Relaxed structures: MoPd3

One point defect at a time was put into MoPd3: Mo vacancy; Mo-on-Pd antisite (site 2 of 2). The perfect cell has 36 atoms. Its lattice was held, and the atoms relaxed.

A neutral Mo vacancy in MoPd3 (I4/mmm), 36-atom cell, relaxed in r2SCAN (VASP):
{"group": "I4/mmm", "cell": {"a": 11.552, "c": 8.009}, "sites": [["Mo", "8h", 0.1692, 0.1692, 0.5], ["Mo", "8i", 0, 0.3293, 0], ["Pd", "2b", 0, 0, 0.5], ["Pd", "4d", 0, 0.5, 0.25], ["Pd", "8h", 0.1643, 0.1643, 0], ["Pd", "8j", 0, 0.3359, 0.5], ["Pd", "16k", 0.1671, 0.3329, 0.25], ["Pd", "16n", 0, 0.1679, 0.2563]]}

A neutral Mo vacancy in MoPd3 (I4/mmm), 36-atom cell, relaxed in PBEsol (VASP):
{"group": "I4/mmm", "cell": {"a": 11.477, "c": 7.925}, "sites": [["Mo", "8h", 0.1689, 0.1689, 0.5], ["Mo", "8i", 0, 0.3295, 0], ["Pd", "2b", 0, 0, 0.5], ["Pd", "4d", 0, 0.5, 0.25], ["Pd", "8h", 0.1643, 0.1643, 0], ["Pd", "8j", 0, 0.3356, 0.5], ["Pd", "16k", 0.1671, 0.3329, 0.25], ["Pd", "16n", 0, 0.1677, 0.2556]]}

A neutral Mo-on-Pd antisite (site 2 of 2) in MoPd3 (I4/mmm), 36-atom cell, relaxed in r2SCAN (VASP):
{"group": "I-4m2", "cell": {"a": 11.552, "c": 8.009}, "sites": [["Mo", "2b", 0, 0, 0.5], ["Mo", "2c", 0, 0.5, 0.25], ["Mo", "8h", 0.167, 0.333, 0.75], ["Mo", "8i", 0, 0.163, 0.2582], ["Pd", "2a", 0, 0, 0], ["Pd", "2d", 0, 0.5, 0.75], ["Pd", "8g", 0.1652, 0.1652, 0], ["Pd", "8g", 0.1696, 0.8304, 0.5], ["Pd", "8h", 0.1665, 0.3335, 0.25], ["Pd", "8i", 0, 0.1682, 0.7449], ["Pd", "8i", 0, 0.3338, 0.9979], ["Pd", "8i", 0, 0.3341, 0.498]]}

A neutral Mo-on-Pd antisite (site 2 of 2) in MoPd3 (I4/mmm), 36-atom cell, relaxed in PBEsol (VASP):
{"group": "I-4m2", "cell": {"a": 11.477, "c": 7.925}, "sites": [["Mo", "2b", 0, 0, 0.5], ["Mo", "2c", 0, 0.5, 0.25], ["Mo", "8h", 0.1669, 0.6669, 0.75], ["Mo", "8i", 0, 0.1642, 0.2566], ["Pd", "2a", 0, 0, 0], ["Pd", "2d", 0, 0.5, 0.75], ["Pd", "8g", 0.1653, 0.1653, 0], ["Pd", "8g", 0.1693, 0.1693, 0.5], ["Pd", "8h", 0.1665, 0.3335, 0.25], ["Pd", "8i", 0, 0.1673, 0.7449], ["Pd", "8i", 0, 0.3336, 0.9979], ["Pd", "8i", 0, 0.3341, 0.4986]]}
